Crystal record: In6AlGa3P10 (Pm)

In6AlGa3P10 was built from In3Al2Sb5 (R3m; itself made from InSb by substitution) by replacing Sb by P, then replacing 75% of the Al by Ga in an ordered pattern.

Structure relaxed by PBEsol in the program VASP. Also run on that structure: the hybrid HSE06 (VASP). Relaxed separately: the machine-learned potential SevenNet-l3i5.

Computing times, on virtual CPUs of a shared Intel Xeon server
Method | k-points | One run
PBEsol (VASP) | 5×3×1 | 5.5 min on 1 CPU
r2SCAN (VASP) | 5×3×1 | 2.7 min on 4 CPUs
PBE0-1/3 (VASP) | 3×2×1 | 6.6 min on 6 CPUs
HSE06 (VASP) | 3×2×1 | 6.2 min on 6 CPUs
SevenNet-l3i5 | n/a | 1 s on 1 CPU
One run is the wall time to compute the 20-atom cell from scratch, at fixed geometry with those k-points, plus any analysis of its bands, orbitals and charges, which differs between methods.

The formation energy's elemental references include orthorhombic P.

The crystal is monoclinic (Pm). Its primitive cell in fractional coordinates:
a, b, c = 4.042, 6.978, 16.652 Å; α, β, γ = 97.94°, 90°, 90°
Ga 0.5 0.101 0.8022
Ga 0 0.6009 0.8022
Ga 0.5 0.899 0.1976
Al 0 0.3987 0.1979
In 0 0.9998 0.9994
In 0.5 0.4995 0.9993
In 0 0.2011 0.6043
In 0.5 0.7011 0.6041
In 0 0.7986 0.3947
In 0.5 0.2982 0.3948
P 0 0.9486 0.8452
P 0.5 0.4488 0.8452
P 0.5 0.0532 0.6599
P 0 0.5532 0.6598
P 0 0.1507 0.451
P 0.5 0.6507 0.4509
P 0 0.7468 0.2404
P 0.5 0.2465 0.2404
P 0.5 0.8518 0.0552
P 0 0.3519 0.0554

Property | PBEsol | HSE06 | SevenNet-l3i5
Band gap (eV) | 0.68 | 1.59 | n/a
Formation energy (eV/atom) | −0.265 | n/a | −0.300
Volume per atom (Å³) | 23.26 | n/a | 24.15
Harmonic-mean electron mass (m_e) | 0.090 | n/a | n/a

In PBEsol the gap is direct in this ordered cell; the valence edge is mainly P p; the conduction edge is mainly P s and Ga s. PBE0-1/3 typically makes a semiconductor's gap 1.1 eV too wide. The hybrid PBE0-1/3 in the program VASP disagrees on the band gap, giving 2.76 eV.